Relaxed structures: InGa3N2As2

In InGa3N2As2, one As atom in 8 (next to 3 Ga and 1 In) was replaced by Se or Sn. All runs used one cell of 32 atoms, in which the atoms and the lattice relaxed.

InGa3N2As2 (Pm), relaxed in r2SCAN:
{"group": "Pm", "cell": {"a": 6.078, "b": 3.664, "c": 6.376, "beta": 90.03}, "sites": [["As", "1a", 0.6384, 0, 0.1703], ["As", "1b", 0.6054, 0.5, 0.6629], ["Ga", "1a", 0.0447, 0, 0.1615], ["Ga", "1a", 0.4553, 0, 0.845], ["Ga", "1b", 0.4522, 0.5, 0.3229], ["In", "1b", 0.0377, 0.5, 0.6695], ["N", "1a", 0.1347, 0, 0.8567], ["N", "1b", 0.1316, 0.5, 0.3112]]}

InGa3N2As2 (Pm), relaxed in PBEsol:
{"group": "Pm", "cell": {"a": 6.086, "b": 3.65, "c": 6.355, "beta": 90.06}, "sites": [["As", "1a", 0.6397, 0, 0.171], ["As", "1b", 0.607, 0.5, 0.6628], ["Ga", "1a", 0.0459, 0, 0.1618], ["Ga", "1a", 0.4542, 0, 0.8456], ["Ga", "1b", 0.4504, 0.5, 0.3229], ["In", "1b", 0.0383, 0.5, 0.6687], ["N", "1a", 0.1341, 0, 0.856], ["N", "1b", 0.1304, 0.5, 0.3112]]}

Se substituting for As (next to 3 Ga and 1 In) in InGa3N2As2 (Pm), 1 in 8, relaxed in r2SCAN:
32
Lattice="-6.078 0 -6.3942 6.0835 0 -6.3996 6.0807 -7.3553 -0.0027" pbc="T T T"
Ga 0.281 -0.015 -11.759
As 3.884 -3.693 -11.709
N 0.798 -1.846 -10.818
Ga 2.752 -5.516 -10.728
Ga 2.745 -1.857 -10.738
As -2.402 -1.841 -8.563
As 3.679 -1.836 -8.566
As 3.658 -5.516 -8.543
In 6.293 -5.516 -8.518
In 0.239 -1.841 -8.525
Ga 2.781 -3.664 -7.374
Ga 2.75 -0.054 -7.362
Ga -3.3 -0.014 -7.372
N 6.901 -7.344 -7.321
N 0.819 -3.673 -7.309
N 6.901 -3.689 -7.321
Ga 6.355 -7.353 -5.364
Ga 0.278 -3.663 -5.362
Ga 6.355 -3.68 -5.364
As 9.962 -7.34 -5.314
As 3.88 -3.665 -5.284
As -2.201 -0.013 -5.282
N 0.806 -5.516 -4.397
Ga 2.737 -5.516 -4.402
N 6.872 -5.516 -4.409
N 0.796 -1.832 -4.421
Ga 2.743 -1.821 -4.341
Se 3.693 -5.516 -2.151
In 6.446 -5.516 -2.119
In 0.236 -1.836 -2.128
Ga 2.747 -3.624 -0.965
N 0.817 -0.005 -0.912

Se substituting for As (next to 3 Ga and 1 In) in InGa3N2As2 (Pm), 1 in 8, relaxed in PBEsol:
32
Lattice="-6.0723 0 -6.3717 6.0821 0 -6.3811 6.0772 -7.3356 -0.0047" pbc="T T T"
As 3.893 -3.686 -11.669
Ga 0.29 -0.013 -11.718
N 0.793 -1.841 -10.782
Ga 2.746 -5.502 -10.694
Ga 2.74 -1.856 -10.708
As 3.663 -5.502 -8.515
In 6.291 -5.502 -8.497
As -2.391 -1.834 -8.538
In 0.244 -1.836 -8.5
As 3.687 -1.833 -8.543
N 6.895 -7.324 -7.306
N 0.817 -3.662 -7.29
Ga 2.78 -3.653 -7.345
N 6.895 -3.68 -7.306
Ga 2.752 -0.051 -7.342
Ga -3.297 -0.015 -7.341
Ga 6.358 -7.332 -5.349
As 9.965 -7.317 -5.297
Ga 0.285 -3.655 -5.342
As 3.887 -3.652 -5.26
Ga 6.358 -3.671 -5.349
As -2.191 -0.015 -5.255
N 0.798 -5.502 -4.381
Ga 2.732 -5.502 -4.387
N 6.861 -5.502 -4.397
N 0.788 -1.827 -4.406
Ga 2.735 -1.812 -4.331
Se 3.702 -5.502 -2.148
In 6.443 -5.502 -2.116
In 0.239 -1.832 -2.124
Ga 2.747 -3.617 -0.965
N 0.812 -0.006 -0.913

Sn substituting for As (next to 3 Ga and 1 In) in InGa3N2As2 (Pm), 1 in 8, relaxed in r2SCAN:
32
Lattice="-6.1715 0 -6.5292 6.1592 0 -6.5173 6.1654 -7.1599 0.006" pbc="T T T"
Ga 0.28 -0.018 -12.019
As 3.943 -3.545 -11.913
N 0.796 -1.792 -11.001
Ga 2.801 -5.37 -10.941
Ga 2.747 -1.751 -10.925
As 3.712 -5.37 -8.754
As 3.728 -1.605 -8.765
In 6.38 -5.37 -8.686
In 0.216 -1.8 -8.671
Ga 2.846 -3.495 -7.554
Ga -3.319 -0.085 -7.56
Ga 8.839 -7.123 -7.354
N 6.919 -3.57 -7.4
N 0.904 -3.53 -7.425
N -5.261 -0.05 -7.431
N 0.753 -0.01 -7.406
Ga 0.286 -3.562 -5.496
As 3.93 -3.572 -5.484
As -2.235 -0.008 -5.49
Ga 6.416 -7.143 -5.421
Ga 6.416 -3.597 -5.421
As 3.949 -0.035 -5.389
N 0.748 -5.37 -4.576
Ga 2.693 -5.37 -4.531
N 7.029 -5.37 -4.524
N 0.802 -1.788 -4.477
Ga 2.753 -1.829 -4.402
Sn 3.849 -5.37 -2.319
As 3.735 -1.975 -2.242
In 6.56 -5.37 -2.101
In 0.222 -1.78 -2.148
Ga 2.68 -3.617 -0.837

Sn substituting for As (next to 3 Ga and 1 In) in InGa3N2As2 (Pm), 1 in 8, relaxed in PBEsol:
32
Lattice="-6.1917 0 -6.5127 6.1712 0 -6.4931 6.1814 -7.1046 0.0098" pbc="T T T"
Ga 0.283 -0.024 -11.982
As 3.959 -3.514 -11.87
N 0.783 -1.78 -10.962
Ga 2.796 -5.328 -10.902
Ga 2.733 -1.737 -10.888
As 3.714 -5.328 -8.721
In 6.376 -5.328 -8.671
As 3.744 -1.536 -8.742
In 0.213 -1.779 -8.647
Ga 2.851 -3.439 -7.534
Ga -3.33 -0.114 -7.544
N 6.918 -7.104 -7.37
N 6.918 -3.553 -7.37
N 0.907 -3.495 -7.402
N -5.274 -0.057 -7.411
Ga 8.835 -7.024 -7.306
Ga 0.293 -3.528 -5.479
As 3.945 -3.543 -5.466
As -2.236 -0.009 -5.476
Ga 6.431 -7.087 -5.389
Ga 6.431 -3.57 -5.389
As 3.969 -0.038 -5.367
N 0.734 -5.328 -4.557
Ga 2.675 -5.328 -4.533
N 7.042 -5.328 -4.491
N 0.793 -1.773 -4.46
Ga 2.744 -1.815 -4.385
Sn 3.894 -5.328 -2.346
As 3.754 -2.017 -2.239
In 6.608 -5.328 -2.09
In 0.223 -1.773 -2.144
Ga 2.664 -3.633 -0.813
